Relaxed structures: MgCoAu

Hydrostatic pressure was applied to MgCoAu. The atoms and the lattice relaxed at each pressure.

MgCoAu (Amm2), at 2.5 GPa, spin-polarized, relaxed in PBE (VASP):
{"group": "Amm2", "cell": {"a": 4.304, "b": 8.517, "c": 5.027}, "sites": [["Au", "4d", 0, 0.1635, 0.8304], ["Co", "2a", 0, 0, 0.2811], ["Co", "2b", 0.5, 0, 0.051], ["Mg", "4e", 0.5, 0.1649, 0.5035]]}

MgCoAu (Amm2), at 5 GPa, spin-polarized, relaxed in PBE (VASP):
{"group": "Amm2", "cell": {"a": 4.285, "b": 8.456, "c": 4.974}, "sites": [["Au", "4d", 0, 0.1635, 0.8294], ["Co", "2a", 0, 0, 0.2847], ["Co", "2b", 0.5, 0, 0.05], ["Mg", "4e", 0.5, 0.1647, 0.5033]]}

MgCoAu (Amm2), at 10 GPa, spin-polarized, relaxed in PBE (VASP):
{"group": "Amm2", "cell": {"a": 4.249, "b": 8.344, "c": 4.893}, "sites": [["Au", "4d", 0, 0.1635, 0.8279], ["Co", "2a", 0, 0, 0.2897], ["Co", "2b", 0.5, 0, 0.0485], ["Mg", "4e", 0.5, 0.1643, 0.503]]}
